Trigonal Mg2CdGe3N6 from first principles

Mg2CdGe3N6 was derived from ZnGeN2 (P21/c) by relaxing it anew from a structure of space group P3m1, then replacing 66.7% of the Zn by Mg in an ordered pattern, then replacing Zn by Cd.

How was it computed?
GPAW relaxed the cell in PBEsol, with GPAW's PBE PAW data sets, plane waves to 850 eV, Gaussian smearing of 0.02 eV. A copy was also relaxed with the machine-learned potential PET-OMat-S+D3(BJ).

Computing times, on virtual CPUs of a shared Intel Xeon server
Method | k-points | One run
PBEsol (GPAW) | 5×5×5 | 2.7 min on 8 CPUs
r2SCAN (VASP) | 5×5×5 | not given
PET-OMat-S+D3(BJ) | n/a | under 1 s on 1 CPU
One run is the wall time to compute the 12-atom cell from scratch, at fixed geometry with those k-points, plus any analysis of its bands, orbitals and charges, which differs between methods.

Where are the atoms?
data_Mg2CdGe3N6
_symmetry_space_group_name_H-M 'P31m'
_symmetry_Int_Tables_number 157
_cell_length_a 5.596
_cell_length_b 5.596
_cell_length_c 5.52
_cell_angle_alpha 90
_cell_angle_beta 90
_cell_angle_gamma 120
loop_
_atom_site_label
_atom_site_fract_x
_atom_site_fract_y
_atom_site_fract_z
N1 0.3333 0.6667 0.8844
N2 0 0 0.9083
N3 0 0.6478 0.3471
Mg1 0.3333 0.6667 0.4907
Cd1 0 0 0.5016
Ge1 0 0.6625 0.0262

Mg has 4 N at 1.98 to 2.17 Å; Cd has 4 N at 2.15 to 2.25 Å; Ge has 4 N at 1.77 to 2.01 Å.

What does the calculation predict?
Formation energy (eV/atom): PBEsol gives −0.228, PET-OMat-S+D3(BJ) gives −0.296
Volume per atom (Å³): PBEsol gives 12.47, PET-OMat-S+D3(BJ) gives 12.53
Bulk modulus (GPa): PET-OMat-S+D3(BJ) gives 129

Local-orbital rev-vdW-DF2 in the program CP2K has no result, as it failed a test of convergence.

What is known of its stability?
At 0 K, PET-OMat-S+D3(BJ) finds no imaginary vibration at the zone centre.